Computed properties of Ti4C3N (Pm-3m)

Ti4C3N was built from TiN (Fm-3m) by replacing 75% of the N by C in an ordered pattern.

We optimised the atoms and lattice with plane-wave PBEsol, keeping the symmetry. For comparison we relaxed it with the machine-learned potential PET-OMAD-S and r2SCAN+rVV10.

Computing times, on virtual CPUs of a shared Intel Xeon (Granite Rapids) server
Method | k-points | One run
PBEsol | 8×8×8 | 13 s on 1 CPU
r2SCAN+rVV10 | 8×8×8 | 19 s on 1 CPU
PET-OMAD-S | n/a | under 1 s on 1 CPU
One run is the wall time to compute the 8-atom cell from scratch, at fixed geometry with those k-points, plus any analysis of its bands, orbitals and charges, which differs between methods.

The density of states is a broadened average over interpolated bands, and can be 20% or more from the value at the Fermi level itself. The formation energy's elemental references include diamond-cubic C.

The crystal is cubic, Pm-3m (No. 221), with a = 4.269 Å. Its sites are C 3c (0, 1/2, 1/2); N 1a (0, 0, 0); Ti 3d (0, 0, 1/2), 1b (1/2, 1/2, 1/2).

Formation energy (eV/atom): PBEsol gives −1.211, PET-OMAD-S gives −1.228, r2SCAN+rVV10 gives −1.340
Volume per atom (Å³): PBEsol gives 9.73, PET-OMAD-S gives 9.72, r2SCAN+rVV10 gives 9.90
Bulk modulus (GPa): PBEsol gives 278, PET-OMAD-S gives 262, r2SCAN+rVV10 gives 278
Density of states within 0.4 eV of E_F (states/eV per atom): PBEsol gives 0.23, r2SCAN+rVV10 gives 0.21
Shear modulus (GPa): PBEsol gives 208, PET-OMAD-S gives 167, r2SCAN+rVV10 gives 212
Debye temperature from elasticity (K): PBEsol gives 978, PET-OMAD-S gives 881, r2SCAN+rVV10 gives 991

It has no band gap in PBEsol, and the states at the Fermi level are mainly Ti d.

The measured lattice constant a is 4.3011 Å at 298 K (Kickinger, 2018; one of 2 reports; on samples of about this composition whose sites are disordered), while PBEsol gives 4.269 Å for the parent's cell size.

At 0 K, PBEsol finds no imaginary vibration at the zone centre. Its PBEsol energy of mixing from TiN and TiC in the Fm-3m structure is −34 meV/atom.